Relaxed structures: Ag3PSe4

In Ag3PSe4, one Ag atom in 12 (site 2 of 2) was replaced by Fe or Mo. All runs used one cell of 32 atoms, in which the atoms and the lattice relaxed.

Fe substituting for Ag (site 2 of 2) in Ag3PSe4 (Pmn21), 1 in 12, spin-polarized, relaxed in r2SCAN:
32
Lattice="0.0604 7.2161 6.7557 -0.0688 -7.1728 6.7066 8.0436 0.094 6.7258" pbc="T T T"
Ag 1.606 -2.093 3.777
Se 0.096 -5.769 5.839
Se 4.018 0.674 5.969
Se 2.21 -2.483 6.282
Ag 0.079 6.046 6.515
Ag -0.002 -1.081 6.733
P 3.998 -1.319 6.958
Ag 2.199 2.25 7.022
Ag 5.901 2.062 7.117
Ag 2.387 -5.019 7.262
Se 3.952 5.894 9.162
Se 4.028 -1.455 9.276
Se 8.005 -0.418 9.279
Se 0.066 -0.722 9.5
Se 1.802 2.57 9.597
Se 1.662 -4.415 9.694
Se 6.093 2.598 9.679
Ag 3.838 -5.947 9.839
Se 6.178 -4.628 9.768
Ag 3.926 1.068 9.977
Fe 1.948 -2.087 10.275
P 0.055 1.394 10.376
P 7.941 1.547 10.356
Ag 6.171 5.184 10.504
Ag 6.432 -2.004 10.585
Se 7.979 1.495 12.576
Se 2.256 -2.419 12.689
Se 4.101 0.716 12.708
Se 5.865 -2.459 13.087
Se 5.885 4.764 13.079
P 4.033 -1.3 13.644
Ag 5.759 2.219 14.013

Fe substituting for Ag (site 2 of 2) in Ag3PSe4 (Pmn21), 1 in 12, spin-polarized, relaxed in PBEsol:
32
Lattice="0.0142 7.1247 6.6678 -0.0528 -7.0634 6.5999 7.8993 0.0684 6.6106" pbc="T T T"
Ag 1.602 -2.077 3.61
Se 0.118 -5.79 5.825
Se 3.988 0.72 5.782
Se 2.103 -2.383 6.121
Ag 0.106 5.821 6.262
P 3.926 -1.262 6.831
Ag 0.112 -0.829 6.773
Ag 2.085 1.999 6.947
Ag 5.82 2.161 6.888
Ag 2.324 -4.84 7.094
Se 7.86 -0.451 9.027
Se 3.889 5.853 9.101
Se 3.925 -1.527 9.2
Se 0.059 -0.794 9.419
Se 1.633 -4.28 9.52
Se 1.794 2.516 9.461
Se 5.896 2.505 9.453
Ag 3.746 -5.796 9.602
Se 6.067 -4.527 9.684
Ag 3.818 0.954 9.849
Fe 1.906 -2.07 10.21
P 7.766 1.492 10.166
P 0.035 1.36 10.26
Ag 6.315 -1.934 10.403
Ag 6.026 4.973 10.367
Se 7.69 1.598 12.409
Se 2.256 -2.526 12.516
Se 3.946 0.741 12.508
Se 5.887 -2.316 12.903
Se 5.741 4.643 12.904
P 3.972 -1.28 13.462
Ag 5.466 2.197 13.919

Fe substituting for Ag (site 2 of 2) in Ag3PSe4 (Pmn21), 1 in 12, spin-polarized, relaxed in r2SCAN+rVV10:
32
Lattice="0.1529 7.267 6.5485 -0.1479 -7.2348 6.5129 7.8607 0.1867 6.533" pbc="T T T"
Ag 1.403 -1.927 3.549
Se 4.184 0.542 5.664
Se -0.024 -5.839 5.766
Se 0.097 1.4 5.777
Se 2.361 -2.601 5.932
Ag 0.339 6.067 6.107
Ag 0.187 -1.175 6.243
P 4.031 -1.387 6.788
Ag 2.509 2.173 6.787
Ag 2.357 -5.119 6.861
Ag 5.55 2.14 7.179
Se 7.585 -0.16 8.933
Se 3.963 5.982 8.977
Se 3.822 -1.347 9.076
Se 1.558 2.764 9.225
Se 1.387 -4.349 9.262
Ag 3.445 -5.948 9.438
Ag 3.649 1.24 9.408
Se 5.736 -4.563 9.654
Se 5.771 2.821 9.702
Fe 1.736 -2.067 9.984
P 7.675 1.743 10.114
Ag 6.263 -1.914 10.344
Ag 6.296 5.408 10.42
Se 4.191 0.59 12.198
Se 2.343 -2.556 12.295
Se 5.91 -2.516 12.87
Se 6.07 4.757 12.965
P 4.053 -1.348 13.279
Ag 5.603 2.144 13.692
Se 7.842 -0.395 15.632
P 7.808 1.661 16.638

Fe substituting for Ag (site 2 of 2) in Ag3PSe4 (Pmn21), 1 in 12, spin-polarized, relaxed in HSE06:
32
Lattice="0.043 7.1355 6.8303 -0.0344 -7.1499 6.8417 8.1876 0.0344 6.8406" pbc="T T T"
Se 0.028 -0.659 2.707
Ag 1.857 -2.206 3.782
Se 0.033 -5.717 5.86
Se 4.045 0.739 6.255
Se 2.275 -2.417 6.358
Ag 0.133 6.092 6.808
Ag 0.006 -1.094 7.03
P 4.072 -1.319 7.071
Ag 2.073 2.344 7.103
Ag 6.045 2.16 7.188
Ag 2.194 -4.947 7.313
Se 4.053 5.793 9.205
Se 4.092 -1.504 9.336
Se 0.053 -0.825 9.719
Se 1.847 2.383 9.728
Se 6.278 2.392 9.798
Se 1.752 -4.567 9.86
Ag 3.974 -6.09 10.376
Fe 2.007 -2.169 10.417
Ag 4.023 0.914 10.387
P 0.046 1.303 10.479
P 8.142 1.394 10.48
Ag 6.39 -2.171 10.622
Ag 6.192 4.967 10.575
Se 8.169 1.322 12.691
Se 2.331 -2.367 12.886
Se 4.148 0.773 13.056
Se 5.949 -2.4 13.206
Se 5.968 4.798 13.199
P 4.115 -1.298 13.829
Ag 6.092 2.265 14.053
Se 6.379 2.367 16.649

Mo substituting for Ag (site 2 of 2) in Ag3PSe4 (Pmn21), 1 in 12, relaxed in r2SCAN:
32
Lattice="0.1333 7.5576 6.6808 -0.0608 -7.4728 6.5835 8.1204 0.1496 6.6773" pbc="T T T"
Ag 1.564 -1.961 3.456
Se 0.128 -6.009 5.698
Se 2.414 -2.485 5.978
Se 4.122 0.791 6.09
Ag 0.124 -1.256 6.432
P 4.078 -1.288 6.877
Ag 2.059 2.216 6.999
Ag 6.124 2.227 7.132
Se 7.81 -0.332 9.199
Se 2.045 -4.772 9.278
Se 0.124 -1.485 9.277
Se 3.907 -1.293 9.344
Se 4.161 6.443 9.311
Se 1.881 3.003 9.495
Se 6.284 -4.411 9.733
Se 6.045 2.628 9.743
Ag 4.319 -6.085 9.913
Ag 3.719 1.261 10.047
Mo 1.988 -2.579 10.097
P 0.099 1.683 10.086
P 7.933 1.586 10.335
Ag 6.11 5.151 10.536
Ag 6.405 -1.878 10.672
Ag 0.138 -1.061 12.094
Se 2.194 -2.668 12.449
Se 4.459 0.719 12.63
Se 7.954 1.462 12.576
Se 5.978 -2.509 13.144
Se 6.122 5.203 13.166
Ag 2.628 2.478 13.277
P 4.195 -1.257 13.664
Ag 5.76 2.565 13.948

Mo substituting for Ag (site 2 of 2) in Ag3PSe4 (Pmn21), 1 in 12, relaxed in PBEsol:
32
Lattice="0.0817 7.4229 6.5233 -0.1171 -7.4084 6.5077 7.8658 0.1184 6.4945" pbc="T T T"
Ag 1.437 -1.937 3.444
Se 0.106 -5.967 5.695
Se 4.03 0.752 5.783
Se 2.315 -2.536 5.857
Ag 0.118 -1.235 6.29
P 3.974 -1.281 6.747
Ag 2.106 2.083 6.88
Ag 5.887 2.164 6.948
Se 7.478 -0.391 8.919
Se 1.728 -4.696 8.978
Se 0.007 -1.356 9.098
Se 3.957 6.283 9.124
Se 3.758 -1.313 9.27
Se 1.701 2.922 9.294
Se 5.746 2.556 9.513
Ag 3.891 -6.002 9.561
Se 5.908 -4.415 9.638
Mo 1.815 -2.539 9.917
Ag 3.462 1.202 9.926
P 7.66 1.532 10.077
Ag 5.954 5.037 10.271
Ag 6.21 -1.91 10.487
Ag 0.093 -1.114 11.913
Se 2.05 -2.766 12.27
Se 4.426 0.585 12.349
Se 7.687 1.424 12.337
Se 5.805 -2.597 12.924
Ag 2.613 2.327 12.859
Se 5.969 5.047 12.871
P 3.976 -1.371 13.392
Ag 5.503 2.523 13.675
P 7.812 1.697 16.42

Mo substituting for Ag (site 2 of 2) in Ag3PSe4 (Pmn21), 1 in 12, relaxed in HSE06:
32
Lattice="0.0152 7.6035 6.7856 0.0008 -7.4268 6.5831 8.1687 0.0985 6.6963" pbc="T T T"
Ag 1.747 -1.993 3.45
Se 0.082 -6 5.661
Se 2.358 -2.46 6.07
Se 4.079 0.782 6.191
Ag 0.14 -1.135 6.633
Ag 2.325 -5.085 6.747
P 4.048 -1.309 6.928
Ag 2.04 2.254 7.121
Ag 6.128 2.323 7.092
Se 3.862 -1.276 9.326
Se 7.986 -0.376 9.303
Se 4.153 6.413 9.291
Se 0.151 -1.461 9.44
Se 2.008 -4.805 9.458
Se 1.818 2.998 9.615
Se 6.362 -4.487 9.676
Se 6.181 2.589 9.722
Ag 4.367 -6.15 10.05
Ag 3.772 1.308 10.097
Mo 2 -2.566 10.217
P 8.023 1.538 10.385
Ag 6.275 -1.928 10.499
Ag 6.016 5.078 10.613
Ag 0.169 -1 12.213
Se 2.318 -2.497 12.572
Se 8.007 1.491 12.607
Se 4.286 0.869 12.746
Se 6.001 -2.36 13.067
Se 5.964 5.259 13.239
P 4.226 -1.156 13.647
Ag 5.865 2.61 13.951
P 8.178 1.821 16.863
